Computed properties of Ta5TiC3 (P3m1)

This crystal was built from Ta5NbC3 (P3m1; itself made from Ta2C by substitution) by replacing Nb by Ti.

Method
Structure relaxed by r2SCAN in our DFT code. Also run on that structure: the hybrid HSE06 (our DFT code). Relaxed separately: PBEsol (our DFT code) and the machine-learned potential MACE-MPA-0.

Computing times, on virtual CPUs of a shared Intel Xeon server
Method | k-points | One run
r2SCAN (our DFT code) | 13×13×2 | 1.7 min on 1 CPU
PBEsol (our DFT code) | 13×13×2 | 64 s on 1 CPU
r2SCAN-L (VASP) | 13×13×2 | not given
r2SCAN+D3(BJ)-ATM (our DFT code) | 13×13×2 | 62 s on 1 CPU
HSE06 (our DFT code) | 12×12×2 | 2.6 min on 4 CPUs
MACE-MPA-0 | n/a | under 1 s on 1 CPU
One run is the wall time to compute the 9-atom cell from scratch, at fixed geometry with those k-points, plus any analysis of its bands, orbitals and charges, which differs between methods.

The formation energy's elemental references include diamond-cubic C. HSE06 tends to make a metal's bands too wide and its moments too large, so a GGA is often nearer to measurement. The density of states is a broadened average over interpolated bands, and can be 20% or more from the value at the Fermi level itself.

Structure
The crystal is trigonal, P3m1 (No. 156), with a = 3.098 Å, c = 14.812 Å. Its sites are C 1a (0, 0, 0.9991), 1a (0, 0, 0.3340), 1a (0, 0, 0.6681); Ti 1b (1/3, 2/3, 0.7493); Ta 1b (1/3, 2/3, 0.0837), 1c (2/3, 1/3, 0.2490), 1b (1/3, 2/3, 0.4191), 1c (2/3, 1/3, 0.5841), 1c (2/3, 1/3, 0.9136).

Properties
Property | r2SCAN | HSE06 | PBEsol | MACE-MPA-0
Formation energy (eV/atom) | −0.731 | n/a | −0.659 | −0.644
Volume per atom (Å³) | 13.68 | n/a | 13.46 | 13.68
Bulk modulus (GPa) | n/a | n/a | n/a | 259
Density of states at E_F (states/eV per atom) | 0.42 | 0.35 | 0.47 | n/a
Highest phonon at Γ (cm⁻¹) | n/a | n/a | 671 | 577

It has no band gap in r2SCAN, and the states at the Fermi level are mainly Ta d and Ti d. It has none in HSE06 either.

Stability
At 0 K, PBEsol finds it unstable, with imaginary vibration at the zone centre (down to 27i cm⁻¹).